Crystal record: In6NI3 (Fm-3m)

In6NI3 was modelled from Tl6NI3 (Fm-3m; itself made from Li6NBr3 by substitution) by replacing Tl by In.

The geometry is from PBEsol (VASP, 520 eV cutoff) under symmetry constraints. Values from the machine-learned potential PET-MAD-S 1.6 follow a separate relaxation.

Computing times, on virtual CPUs of a shared server
Method | k-points | One run
PBEsol (VASP) | 4×4×4 | 3.4 min on 1 CPU
LAK (VASP) | 4×4×4 | 8.1 min on 2 CPUs
PET-MAD-S 1.6 | n/a | under 1 s on 1 CPU
One run is the wall time to compute the 10-atom cell from scratch, at fixed geometry with those k-points, plus any analysis of its bands, orbitals and charges, which differs between methods.

A machine-learned potential finds that this structure, once disturbed, distorts and gains at least 287 meV per atom. The formation energy's elemental references include the I2 molecule.

The crystal is cubic, Fm-3m (No. 225), with a = 11.096 Å. Its sites are N 4b (0, 0, 1/2); I 8c (1/4, 1/4, 1/4), 4a (0, 0, 0); In 24e (0, 0, 0.2840). In has 5 I at 3.15 to 3.94 and 1 N at 2.40 Å.

Property | PBEsol | PET-MAD-S 1.6
Formation energy (eV/atom) | 0.154 | 0.089
Volume per atom (Å³) | 34.16 | 38.18

It has no band gap in PBEsol.

At 0 K, PET-MAD-S 1.6 finds it unstable, with imaginary vibration at the zone centre (down to 152i cm⁻¹). In PBEsol it is unstable against its elements.